Hexagonal NaMo3S3 from first principles

The starting structure is that of NaMo3Te3 (P6_3/m), with Te replaced by S.

PBE: plane-wave DFT (VASP), gave the structure
SevenNet-0+D3(BJ): machine-learned potential, relaxed for itself

Computing times, on virtual CPUs of a shared server
Method | k-points | One run
PBE (VASP) | 4×4×6 | 6 min on 2 CPUs
SevenNet-0+D3(BJ) | n/a | under 1 s on 1 CPU
One run is the wall time to compute the 14-atom cell from scratch, at fixed geometry with those k-points, plus any analysis of its bands, orbitals and charges, which differs between methods.

The formation energy's elemental references include the S8 molecule.

{"space_group": "P63/m (No. 176)", "abc_angstrom": [8.522, 8.522, 4.432], "angles": [90, 90, 120], "sites": [["Na", "2c", 0.3333, 0.6667, 0.25], ["S", "6h", 0.3737, 0.091, 0.25], ["Mo", "6h", 0.1516, 0.1997, 0.25]]}

At 0 K, PBE finds it unstable, with imaginary vibration at the zone centre (down to 552i cm⁻¹).

Property | PBE | SevenNet-0+D3(BJ)
Formation energy (eV/atom) | −0.733 | −0.858
Volume per atom (Å³) | 19.91 | 17.60
Bulk modulus (GPa) | n/a | 47
Highest TO phonon at Γ (cm⁻¹) | 351 | 354

It has no band gap in PBE.